Relaxed structures: MgGa2Te4

The Mg and Ga atoms of MgGa2Te4 were arranged in different patterns on the sites that they share. All patterns used one cell of 14 atoms with 6 of these sites, and the atoms and the lattice relaxed.

MgGa2Te4 (Fmm2), relaxed in r2SCAN (VASP):
{"group": "Fmm2", "cell": {"a": 8.469, "b": 8.476, "c": 12.61}, "sites": [["Ga", "8b", 0.25, 0.25, 0.2501], ["Mg", "4a", 0, 0, 0], ["Te", "8c", 0, 0.2278, 0.6238], ["Te", "8d", 0.2277, 0, 0.3762]]}

MgGa2Te4 (Fmm2), relaxed in PBEsol (VASP):
{"group": "Fmm2", "cell": {"a": 8.417, "b": 8.423, "c": 12.302}, "sites": [["Ga", "8b", 0.25, 0.25, 0.25], ["Mg", "4a", 0, 0, 0], ["Te", "8c", 0, 0.2211, 0.6204], ["Te", "8d", 0.2209, 0, 0.3795]]}

MgGa2Te4 (Fmm2), relaxed in revTPSS (VASP):
{"group": "Fmm2", "cell": {"a": 8.462, "b": 8.468, "c": 12.52}, "sites": [["Ga", "8b", 0.25, 0.25, 0.25], ["Mg", "4a", 0, 0, 0], ["Te", "8c", 0, 0.2247, 0.6227], ["Te", "8d", 0.2245, 0, 0.3773]]}

MgGa2Te4 (C2), relaxed in r2SCAN (VASP):
{"group": "C2", "cell": {"a": 8.784, "b": 11.829, "c": 6.213, "beta": 134.98}, "sites": [["Ga", "2a", 0, 0.9999, 0], ["Ga", "2b", 0, 0.7499, 0.5], ["Mg", "2b", 0, 0.25, 0.5], ["Te", "4c", 0.2299, 0.6143, 0.9763], ["Te", "4c", 0.2463, 0.8857, 0.5164]]}

MgGa2Te4 (C2), relaxed in revTPSS (VASP):
{"group": "C2", "cell": {"a": 8.76, "b": 11.777, "c": 6.196, "beta": 134.98}, "sites": [["Ga", "2a", 0, 0.9998, 0], ["Ga", "2b", 0, 0.2499, 0.5], ["Mg", "2b", 0, 0.7501, 0.5], ["Te", "4c", 0.2264, 0.3875, 0.4783], ["Te", "4c", 0.248, 0.1126, 0.9746]]}

MgGa2Te4 (Ama2), relaxed in PBEsol (VASP):
{"group": "Ama2", "cell": {"a": 8.577, "b": 8.587, "c": 11.998}, "sites": [["Ga", "4a", 0, 0, 0.9933], ["Ga", "4b", 0.25, 0.2335, 0.7488], ["Mg", "4a", 0, 0, 0.5064], ["Te", "4b", 0.25, 0.0065, 0.132], ["Te", "4b", 0.25, 0.4731, 0.1436], ["Te", "8c", 0.014, 0.2541, 0.3629]]}

MgGa2Te4 (Ama2), relaxed in revTPSS (VASP):
{"group": "Ama2", "cell": {"a": 8.673, "b": 8.69, "c": 12.049}, "sites": [["Ga", "4a", 0, 0, 0.9905], ["Ga", "4b", 0.25, 0.2364, 0.7488], ["Mg", "4a", 0, 0, 0.5087], ["Te", "4b", 0.25, 0.0038, 0.1284], ["Te", "4b", 0.25, 0.4787, 0.1447], ["Te", "8c", 0.0101, 0.2526, 0.3644]]}

MgGa2Te4 (Aem2), relaxed in PBEsol (VASP):
{"group": "Aem2", "cell": {"a": 8.661, "b": 8.527, "c": 11.878}, "sites": [["Ga", "4b", 0.5, 0, 0.0055], ["Ga", "4c", 0.2598, 0.25, 0.7506], ["Mg", "4a", 0, 0, 0.4965], ["Te", "4c", 0.0073, 0.25, 0.35], ["Te", "4c", 0.4773, 0.25, 0.3698], ["Te", "8d", 0.2606, 0.0178, 0.1388]]}

MgGa2Te4 (Aem2), relaxed in revTPSS (VASP):
{"group": "Aem2", "cell": {"a": 8.754, "b": 8.625, "c": 11.932}, "sites": [["Ga", "4b", 0.5, 0, 0.0061], ["Ga", "4c", 0.2607, 0.25, 0.7506], ["Mg", "4a", 0, 0, 0.4959], ["Te", "4c", 0.0026, 0.25, 0.351], ["Te", "4c", 0.4806, 0.25, 0.3717], ["Te", "8d", 0.261, 0.0136, 0.1374]]}
